Relaxed structures: BaMg6Sn2

One point defect at a time was put into BaMg6Sn2: Sn-on-Mg antisite (14-fold site); Sn vacancy; Ba vacancy. The perfect cell has 36 atoms. Its lattice was held, and the atoms relaxed.

BaMg6Sn2 (P4/mmm), relaxed in r2SCAN:
{"group": "P4/mmm", "cell": {"a": 4.815, "c": 10.34}, "sites": [["Ba", "1a", 0, 0, 0], ["Mg", "1b", 0, 0, 0.5], ["Mg", "1d", 0.5, 0.5, 0.5], ["Mg", "4i", 0, 0.5, 0.305], ["Sn", "2h", 0.5, 0.5, 0.1467]]}

BaMg6Sn2 (P4/mmm), relaxed in PBEsol:
{"group": "P4/mmm", "cell": {"a": 4.785, "c": 10.255}, "sites": [["Ba", "1a", 0, 0, 0], ["Mg", "1b", 0, 0, 0.5], ["Mg", "1d", 0.5, 0.5, 0.5], ["Mg", "4i", 0, 0.5, 0.3033], ["Sn", "2h", 0.5, 0.5, 0.1439]]}

BaMg6Sn2 (P4/mmm), relaxed in r2SCAN+SOC:
{"group": "P4/mmm", "cell": {"a": 4.812, "c": 10.348}, "sites": [["Ba", "1a", 0, 0, 0], ["Mg", "1b", 0, 0, 0.5], ["Mg", "1d", 0.5, 0.5, 0.5], ["Mg", "4i", 0, 0.5, 0.305], ["Sn", "2h", 0.5, 0.5, 0.1466]]}

A neutral Sn-on-Mg antisite (14-fold site) in BaMg6Sn2 (P4/mmm), 36-atom cell, relaxed in r2SCAN:
{"group": "I4/mmm", "cell": {"a": 9.631, "c": 20.681}, "sites": [["Ba", "8f", 0.25, 0.25, 0.25], ["Mg", "2a", 0, 0, 0], ["Mg", "4c", 0, 0.5, 0], ["Mg", "8h", 0.2493, 0.2493, 0], ["Mg", "16n", 0, 0.2468, 0.4016], ["Mg", "16n", 0, 0.2514, 0.0977], ["Sn", "2b", 0, 0, 0.5], ["Sn", "4e", 0, 0, 0.1753], ["Sn", "4e", 0, 0, 0.3184], ["Sn", "8g", 0, 0.5, 0.177]]}

A neutral Sn-on-Mg antisite (14-fold site) in BaMg6Sn2 (P4/mmm), 36-atom cell, relaxed in PBEsol:
{"group": "I4/mmm", "cell": {"a": 9.569, "c": 20.511}, "sites": [["Ba", "8f", 0.25, 0.25, 0.25], ["Mg", "2a", 0, 0, 0], ["Mg", "4c", 0, 0.5, 0], ["Mg", "8h", 0.2499, 0.2499, 0], ["Mg", "16n", 0, 0.247, 0.4006], ["Mg", "16n", 0, 0.2518, 0.0982], ["Sn", "2b", 0, 0, 0.5], ["Sn", "4e", 0, 0, 0.1759], ["Sn", "4e", 0, 0, 0.3174], ["Sn", "8g", 0, 0.5, 0.1784]]}

A neutral Sn-on-Mg antisite (14-fold site) in BaMg6Sn2 (P4/mmm), 36-atom cell, relaxed in r2SCAN+SOC:
{"group": "I4/mmm", "cell": {"a": 9.625, "c": 20.697}, "sites": [["Ba", "8f", 0.25, 0.25, 0.25], ["Mg", "2a", 0, 0, 0], ["Mg", "4c", 0, 0.5, 0], ["Mg", "8h", 0.2493, 0.2493, 0], ["Mg", "16n", 0, 0.2468, 0.4015], ["Mg", "16n", 0, 0.2514, 0.0977], ["Sn", "2b", 0, 0, 0.5], ["Sn", "4e", 0, 0, 0.1754], ["Sn", "4e", 0, 0, 0.3184], ["Sn", "8g", 0, 0.5, 0.1771]]}

A neutral Sn vacancy in BaMg6Sn2 (P4/mmm), 36-atom cell, relaxed in r2SCAN:
{"group": "I4mm", "cell": {"a": 9.631, "c": 20.681}, "sites": [["Ba", "8c", 0.2477, 0.2477, 0.7479], ["Mg", "2a", 0, 0, 0.4996], ["Mg", "2a", 0, 0, 0.9989], ["Mg", "4b", 0, 0.5, 0.0013], ["Mg", "8c", 0.2493, 0.2493, 0.4999], ["Mg", "8d", 0, 0.2458, 0.0989], ["Mg", "8d", 0, 0.2468, 0.4028], ["Mg", "8d", 0, 0.2487, 0.5972], ["Mg", "8d", 0, 0.2523, 0.9023], ["Sn", "2a", 0, 0, 0.1841], ["Sn", "2a", 0, 0, 0.6787], ["Sn", "2a", 0, 0, 0.8251], ["Sn", "4b", 0, 0.5, 0.1748], ["Sn", "4b", 0, 0.5, 0.3217]]}

A neutral Sn vacancy in BaMg6Sn2 (P4/mmm), 36-atom cell, relaxed in PBEsol:
{"group": "I4mm", "cell": {"a": 9.569, "c": 20.511}, "sites": [["Ba", "8c", 0.2463, 0.2463, 0.7478], ["Mg", "2a", 0, 0, 0.4997], ["Mg", "2a", 0, 0, 0.9979], ["Mg", "4b", 0, 0.5, 0.0009], ["Mg", "8c", 0.2496, 0.2496, 0.9998], ["Mg", "8d", 0, 0.2418, 0.1018], ["Mg", "8d", 0, 0.244, 0.3999], ["Mg", "8d", 0, 0.2492, 0.5977], ["Mg", "8d", 0, 0.2525, 0.9008], ["Sn", "2a", 0, 0, 0.1942], ["Sn", "2a", 0, 0, 0.6789], ["Sn", "2a", 0, 0, 0.8232], ["Sn", "4b", 0, 0.5, 0.1758], ["Sn", "4b", 0, 0.5, 0.3198]]}

A neutral Sn vacancy in BaMg6Sn2 (P4/mmm), 36-atom cell, relaxed in r2SCAN+SOC:
{"group": "I4mm", "cell": {"a": 9.625, "c": 20.697}, "sites": [["Ba", "8c", 0.2477, 0.2477, 0.7479], ["Mg", "2a", 0, 0, 0.4996], ["Mg", "2a", 0, 0, 0.9988], ["Mg", "4b", 0, 0.5, 0.0013], ["Mg", "8c", 0.2494, 0.2494, 0.4999], ["Mg", "8d", 0, 0.2457, 0.099], ["Mg", "8d", 0, 0.2468, 0.4028], ["Mg", "8d", 0, 0.2487, 0.5972], ["Mg", "8d", 0, 0.2523, 0.9023], ["Sn", "2a", 0, 0, 0.1843], ["Sn", "2a", 0, 0, 0.6786], ["Sn", "2a", 0, 0, 0.8251], ["Sn", "4b", 0, 0.5, 0.1748], ["Sn", "4b", 0, 0.5, 0.3216]]}

A neutral Ba vacancy in BaMg6Sn2 (P4/mmm), 36-atom cell, relaxed in r2SCAN:
{"group": "I4/mmm", "cell": {"a": 9.631, "c": 20.681}, "sites": [["Ba", "2b", 0, 0, 0.5], ["Ba", "4c", 0, 0.5, 0], ["Mg", "4d", 0, 0.5, 0.25], ["Mg", "4e", 0, 0, 0.2506], ["Mg", "8f", 0.25, 0.25, 0.25], ["Mg", "16n", 0, 0.2452, 0.1497], ["Mg", "16n", 0, 0.2499, 0.3486], ["Sn", "16m", 0.2499, 0.2499, 0.4278]]}

A neutral Ba vacancy in BaMg6Sn2 (P4/mmm), 36-atom cell, relaxed in PBEsol:
{"group": "I4/mmm", "cell": {"a": 9.569, "c": 20.511}, "sites": [["Ba", "2b", 0, 0, 0.5], ["Ba", "4c", 0, 0.5, 0], ["Mg", "4d", 0, 0.5, 0.25], ["Mg", "4e", 0, 0, 0.2505], ["Mg", "8f", 0.25, 0.25, 0.25], ["Mg", "16n", 0, 0.2459, 0.1495], ["Mg", "16n", 0, 0.2495, 0.3492], ["Sn", "16m", 0.2498, 0.2498, 0.4291]]}

A neutral Ba vacancy in BaMg6Sn2 (P4/mmm), 36-atom cell, relaxed in r2SCAN+SOC:
{"group": "I4/mmm", "cell": {"a": 9.625, "c": 20.697}, "sites": [["Ba", "2b", 0, 0, 0.5], ["Ba", "4c", 0, 0.5, 0], ["Mg", "4d", 0, 0.5, 0.25], ["Mg", "4e", 0, 0, 0.2506], ["Mg", "8f", 0.25, 0.25, 0.25], ["Mg", "16n", 0, 0.2451, 0.1497], ["Mg", "16n", 0, 0.2499, 0.3487], ["Sn", "16m", 0.2499, 0.2499, 0.4278]]}
